Ta2NbC3 (Ima2)

This crystal was modelled from Ta2NbN3 (Ima2; itself made from TaN by substitution) by replacing N by C.

How was it computed?
Structure relaxed by LDA in the program Quantum ESPRESSO. Also run on that structure: r2SCAN+rVV10 (VASP). Relaxed separately: the machine-learned potential MACE-MPA-0.

Computing times, on virtual CPUs of a shared server
Method | k-points | One run
LDA (Quantum ESPRESSO) | 7×7×7 | 2.4 min on 8 CPUs
r2SCAN+rVV10 (VASP) | 7×7×7 | not given
MACE-MPA-0 | n/a | under 1 s on 1 CPU
One run is the wall time to compute the 12-atom cell from scratch, at fixed geometry with those k-points, plus any analysis of its bands, orbitals and charges, which differs between methods.

The density of states is a broadened average over interpolated bands, and can be 20% or more from the value at the Fermi level itself. The formation energy's elemental references include diamond-cubic C.

Where are the atoms?
The crystal is orthorhombic (Ima2). Its primitive cell in fractional coordinates:
a, b, c = 6.011, 6.011, 6.011 Å; α, β, γ = 120.63°, 82.27°, 128.68°
C 0.0931 0.5931 0.5
C 0.4993 0.7037 0.7972
C 0.9065 0.2037 0.7044
C 0.0931 0.0931 0
C 0.4993 0.2021 0.2956
C 0.9065 0.7021 0.2028
Nb 0.833 0.7497 0.5834
Nb 0.1663 0.2497 0.4166
Ta 0.5013 0.0013 0.5
Ta 0.8339 0.2502 0.0837
Ta 0.1665 0.7502 0.9163
Ta 0.5013 0.5013 0

What does the calculation predict?
Formation energy (eV/atom): LDA gives −0.108, MACE-MPA-0 gives −0.090
Volume per atom (Å³): LDA gives 11.69, MACE-MPA-0 gives 12.41
Bulk modulus (GPa): MACE-MPA-0 gives 259
Density of states within 0.4 eV of E_F (states/eV per atom): LDA gives 0.57, r2SCAN+rVV10 gives 0.50

It has no band gap in LDA, and the states at the Fermi level are mainly Ta d and C p.

What is known of its stability?
At 0 K, MACE-MPA-0 finds no imaginary vibration at the zone centre.